Relaxed structures: CdCrSe2

In CdCrSe2, every Se atom was replaced by S or Te. Each began in the structure of CdCrSe2, and the atoms and the lattice relaxed within its symmetry.

CdCrS2 (R3m), held on the lattice of CdCrSe2, spin-polarized, relaxed in PBEsol (VASP):
{"group": "R3m", "cell": {"a": 4.152, "c": 20.587}, "sites": [["Cd", "3a", 0, 0, 0.9992], ["Cr", "3a", 0, 0, 0.5008], ["S", "3a", 0, 0, 0.3808], ["S", "3a", 0, 0, 0.8691]]}
